Relaxed structures: Ba2Zn3Ga4Sn

One point defect at a time was put into Ba2Zn3Ga4Sn: Ga vacancy (site 1 of 3); Ga vacancy (site 2 of 3); Ba interstitial. The perfect cell has 30 atoms. Its lattice was held, and the atoms relaxed.

Ba2Zn3Ga4Sn (P-4m2), relaxed in r2SCAN:
{"group": "P-4m2", "cell": {"a": 4.536, "c": 11.133}, "sites": [["Ba", "2g", 0, 0.5, 0.7435], ["Ga", "1c", 0.5, 0.5, 0.5], ["Ga", "1d", 0, 0, 0.5], ["Ga", "2g", 0, 0.5, 0.1435], ["Sn", "1b", 0.5, 0.5, 0], ["Zn", "1a", 0, 0, 0], ["Zn", "2g", 0, 0.5, 0.3777]]}

Ba2Zn3Ga4Sn (P-4m2), relaxed in PBEsol:
{"group": "P-4m2", "cell": {"a": 4.492, "c": 10.982}, "sites": [["Ba", "2g", 0, 0.5, 0.7433], ["Ga", "1c", 0.5, 0.5, 0.5], ["Ga", "1d", 0, 0, 0.5], ["Ga", "2g", 0, 0.5, 0.1452], ["Sn", "1b", 0.5, 0.5, 0], ["Zn", "1a", 0, 0, 0], ["Zn", "2g", 0, 0.5, 0.3778]]}

A neutral Ga vacancy (site 1 of 3) in Ba2Zn3Ga4Sn (P-4m2), 30-atom cell, relaxed in r2SCAN:
{"group": "C222", "cell": {"a": 6.414, "b": 19.243, "c": 11.133}, "sites": [["Ba", "4k", 0.25, 0.25, 0.7525], ["Ba", "8l", 0.247, 0.418, 0.2654], ["Ga", "2d", 0, 0, 0.5], ["Ga", "4h", 0, 0.1797, 0.5], ["Ga", "4h", 0, 0.3289, 0.5], ["Ga", "4k", 0.25, 0.25, 0.1383], ["Ga", "8l", 0.2496, 0.4178, 0.8526], ["Sn", "2b", 0, 0.5, 0], ["Sn", "4g", 0, 0.1635, 0], ["Zn", "2a", 0, 0, 0], ["Zn", "4g", 0, 0.336, 0], ["Zn", "4k", 0.25, 0.25, 0.3674], ["Zn", "8l", 0.2355, 0.089, 0.6114]]}

A neutral Ga vacancy (site 1 of 3) in Ba2Zn3Ga4Sn (P-4m2), 30-atom cell, relaxed in PBEsol:
{"group": "C222", "cell": {"a": 6.353, "b": 19.058, "c": 10.982}, "sites": [["Ba", "4k", 0.25, 0.25, 0.752], ["Ba", "8l", 0.2481, 0.4177, 0.2651], ["Ga", "2d", 0, 0, 0.5], ["Ga", "4h", 0, 0.1782, 0.5], ["Ga", "4h", 0, 0.329, 0.5], ["Ga", "4k", 0.25, 0.25, 0.1391], ["Ga", "8l", 0.2491, 0.418, 0.8499], ["Sn", "2b", 0, 0.5, 0], ["Sn", "4g", 0, 0.1629, 0], ["Zn", "2a", 0, 0, 0], ["Zn", "4g", 0, 0.3361, 0], ["Zn", "4k", 0.25, 0.25, 0.3679], ["Zn", "8l", 0.2396, 0.0879, 0.6114]]}

A neutral Ga vacancy (site 2 of 3) in Ba2Zn3Ga4Sn (P-4m2), 30-atom cell, relaxed in r2SCAN:
{"group": "C222", "cell": {"a": 6.414, "b": 19.243, "c": 11.133}, "sites": [["Ba", "4k", 0.25, 0.25, 0.7531], ["Ba", "8l", 0.2471, 0.0824, 0.2659], ["Ga", "2c", 0, 0.5, 0.5], ["Ga", "4h", 0, 0.1703, 0.5], ["Ga", "4h", 0, 0.3196, 0.5], ["Ga", "4k", 0.25, 0.25, 0.1376], ["Ga", "8l", 0.2481, 0.4178, 0.8517], ["Sn", "2b", 0, 0.5, 0], ["Sn", "4g", 0, 0.1631, 0], ["Zn", "2a", 0, 0, 0], ["Zn", "4g", 0, 0.3363, 0], ["Zn", "4k", 0.25, 0.25, 0.3679], ["Zn", "8l", 0.2357, 0.4112, 0.6107]]}

A neutral Ga vacancy (site 2 of 3) in Ba2Zn3Ga4Sn (P-4m2), 30-atom cell, relaxed in PBEsol:
{"group": "C222", "cell": {"a": 6.353, "b": 19.058, "c": 10.982}, "sites": [["Ba", "4k", 0.25, 0.25, 0.7526], ["Ba", "8l", 0.2481, 0.0827, 0.2655], ["Ga", "2c", 0, 0.5, 0.5], ["Ga", "4h", 0, 0.1701, 0.5], ["Ga", "4h", 0, 0.3212, 0.5], ["Ga", "4k", 0.25, 0.25, 0.1383], ["Ga", "8l", 0.2484, 0.418, 0.8492], ["Sn", "2b", 0, 0.5, 0], ["Sn", "4g", 0, 0.1626, 0], ["Zn", "2a", 0, 0, 0], ["Zn", "4g", 0, 0.3364, 0], ["Zn", "4k", 0.25, 0.25, 0.3681], ["Zn", "8l", 0.2393, 0.4122, 0.6109]]}

A neutral Ba interstitial in Ba2Zn3Ga4Sn (P-4m2), 30-atom cell, relaxed in r2SCAN:
31
Lattice="4.5356 4.5356 0 -4.5356 9.0713 0 0 0 11.1333" pbc="T T T"
Sn -2.341 6.877 -0.001
Sn 2.126 2.342 0.102
Sn 2.263 6.876 0.102
Ba -0.073 9.144 0.734
Ga -1.708 4.669 1.649
Ga -2.974 9.084 1.649
Ga 2.195 4.609 1.73
Ba -0.073 2.341 3.046
Ba 0.003 6.818 3.189
Ba -0.149 11.471 3.189
Zn -2.319 4.649 4.257
Zn 2.195 4.609 4.325
Zn -2.363 9.104 4.257
Ga 2.145 2.281 5.635
Ga -0.035 4.581 5.615
Ga 4.424 4.637 5.615
Ga 2.244 6.936 5.635
Ga -0.073 9.144 5.639
Ga -2.341 6.877 5.673
Zn -0.006 6.897 6.933
Zn -0.14 11.392 6.933
Zn -0.073 2.341 6.958
Ba 2.195 4.609 8.246
Ba -1.894 4.631 8.316
Ba -2.788 9.122 8.316
Zn -0.073 9.144 8.327
Ga -0.073 2.341 9.617
Ga 0.035 6.85 9.557
Ga -0.182 11.438 9.557
Zn 0.177 4.602 11.1
Zn 4.212 4.616 11.1

A neutral Ba interstitial in Ba2Zn3Ga4Sn (P-4m2), 30-atom cell, relaxed in PBEsol:
31
Lattice="4.492 4.492 0 -4.492 8.984 0 0 0 10.9818" pbc="T T T"
Sn -2.318 6.81 0.001
Sn 2.099 2.306 0.107
Sn 2.248 6.823 0.107
Ba -0.072 9.056 0.744
Ga -1.682 4.628 1.642
Ga -2.954 8.993 1.642
Ga 2.174 4.564 1.725
Ba -0.072 2.318 3.014
Ba 0.008 6.763 3.13
Ba -0.153 11.35 3.13
Zn -2.33 9.012 4.181
Zn 2.185 9.101 4.181
Zn 2.174 4.564 4.265
Ga -0.041 4.552 5.534
Ga 4.388 4.577 5.534
Ga 2.134 2.254 5.55
Ga -2.318 6.81 5.592
Ga 2.213 6.875 5.55
Ga -0.072 9.056 5.561
Zn -0.072 2.318 6.854
Zn -0.008 6.834 6.852
Zn -0.137 11.279 6.852
Ba 2.174 4.564 8.124
Ba -1.879 4.588 8.191
Ba -2.758 9.033 8.191
Zn -0.072 9.056 8.276
Ga 0.039 6.769 9.437
Ga -0.184 11.344 9.437
Ga -0.072 2.318 9.454
Zn 0.184 4.552 10.935
Zn 4.163 4.576 10.935
